Relaxed structures: Co2GeSi

Films of Co2GeSi with (001) faces were cut to different thicknesses. Each has the bulk's composition, and bare surfaces. The in-plane lattice was held at the bulk's, and all atoms relaxed.

The (001) surface of Co2GeSi (P21), 4.6 Å film, relaxed in PBE (GPAW):
8
Lattice="4.5355 0 0 0 4.5374 0 0 0 16.6984" pbc="T T F"
Ge 0.864 0.627 6.476
Co 1.51 2.906 6.881
Si 3.103 1.621 7.748
Co 3.81 3.921 7.821
Co 0.63 1.652 8.878
Si 1.336 3.89 8.95
Co 2.929 0.637 9.818
Ge 3.575 2.896 10.222

The (001) surface of Co2GeSi (P21), 9.1 Å film, relaxed in PBE (GPAW):
16
Lattice="4.5355 0 0 0 4.5374 0 0 0 21.2488" pbc="T T F"
Ge 0.796 0.6 6.414
Co 1.49 2.838 6.782
Si 3.011 1.573 7.833
Co 3.802 3.917 7.898
Si 1.484 3.866 8.756
Co 0.558 1.645 8.852
Co 2.825 0.69 10.075
Ge 3.719 3.021 10.184
Ge 0.672 0.752 11.065
Co 1.566 2.959 11.174
Co 3.833 3.913 12.396
Si 2.907 1.597 12.493
Co 0.589 1.648 13.351
Si 1.38 3.841 13.416
Co 2.901 0.57 14.466
Ge 3.595 2.869 14.835

The (001) surface of Co2GeSi (P21), 13.7 Å film, relaxed in PBE (GPAW):
24
Lattice="4.5355 0 0 0 4.5374 0 0 0 25.7992" pbc="T T F"
Ge 0.794 0.592 6.412
Co 1.492 2.827 6.776
Si 3.016 1.566 7.832
Co 3.809 3.907 7.896
Si 1.488 3.857 8.749
Co 0.564 1.641 8.851
Co 2.824 0.677 10.071
Ge 3.723 3.01 10.188
Ge 0.654 0.73 11.055
Co 1.57 2.929 11.148
Co 3.786 3.925 12.425
Si 2.884 1.565 12.505
Si 1.459 3.834 13.295
Co 0.556 1.656 13.374
Co 2.773 0.66 14.651
Ge 3.688 2.998 14.744
Ge 0.62 0.742 15.611
Co 1.519 2.945 15.728
Co 3.779 3.91 16.948
Si 2.855 1.588 17.05
Co 0.534 1.638 17.903
Si 1.327 3.835 17.967
Co 2.851 0.558 19.023
Ge 3.549 2.86 19.387
